Crystal record: Pb5CdSn2S8 (Cm)

This crystal was derived from Pb5CdSn2Se8 (Cm; itself made from PbSe by substitution) by replacing Se by S.

VASP relaxed the cell in r2SCAN, with PBE PAW potentials (S, Cd, Sn_d, Pb_d), a 450 eV cutoff, Gaussian smearing of 0.02 eV. That geometry also served for the hybrid HSE06 (VASP). A copy was also relaxed with PBEsol (GPAW).

Computing times, on virtual CPUs of a shared Intel Xeon server
Method | k-points | One run
r2SCAN (VASP) | 6×4×6 | not given
PBEsol (GPAW) | 6×4×6 | 10 min on 8 CPUs
HSE06 (VASP) | 4×2×4 | not given
One run is the wall time to compute the 16-atom cell from scratch, at fixed geometry with those k-points, plus any analysis of its bands, orbitals and charges, which differs between methods.

Spin-orbit coupling is left out of the properties listed below, though the crystal holds Pb. The formation energy's elemental references include the S8 molecule.

data_Pb5CdSn2S8
_symmetry_space_group_name_H-M 'Cm'
_symmetry_Int_Tables_number 8
_cell_length_a 27.112
_cell_length_b 4.164
_cell_length_c 7.297
_cell_angle_alpha 90
_cell_angle_beta 94.96
_cell_angle_gamma 90
loop_
_atom_site_label
_atom_site_fract_x
_atom_site_fract_y
_atom_site_fract_z
S1 0.0637 0 0.6693
S2 0.5624 0 0.1968
S3 0.1934 0 0.0402
S4 0.8103 0 0.9157
S5 0.4318 0 0.8308
S6 0.6924 0 0.5751
S7 0.3077 0 0.475
S8 0.9356 0 0.2878
Cd1 0.2511 0 0.7576
Sn1 0.3769 0 0.1155
Sn2 0.8678 0 0.638
Pb1 0.9985 0 0.999
Pb2 0.4998 0 0.4903
Pb3 0.1272 0 0.3808
Pb4 0.7524 0 0.258
Pb5 0.629 0 0.8702

Method | Band gap (eV) | Formation energy (eV/atom) | Volume per atom (Å³) | Harmonic-mean electron mass (m_e)
r2SCAN | 0.82 | −0.603 | 25.65 | 0.209
HSE06 | 1.03 | n/a | n/a | n/a
PBEsol | 0.27 | −0.522 | 24.38 | n/a

In r2SCAN the gap is indirect; the conduction edge is mainly Pb p and S s. N12 in the program VASP has no result, as its relaxation didn't settle in 14 steps.

At 0 K, the machine-learned potential PET-OMat-S finds a vibration that is very soft or unstable.